Relaxed structures: BaLaAuTe3

In BaLaAuTe3, every La atom was replaced by Ce or Pr. Each began in the structure of BaLaAuTe3, and the atoms and the lattice relaxed within its symmetry.

BaLaAuTe3 (Cmcm), relaxed in PBEsol (VASP):
{"group": "Cmcm", "cell": {"a": 4.506, "b": 14.858, "c": 11.628}, "sites": [["Au", "4c", 0, 0.4677, 0.25], ["Ba", "4c", 0, 0.246, 0.75], ["La", "4a", 0, 0, 0], ["Te", "4c", 0, 0.0807, 0.25], ["Te", "8f", 0, 0.3542, 0.0613]]}
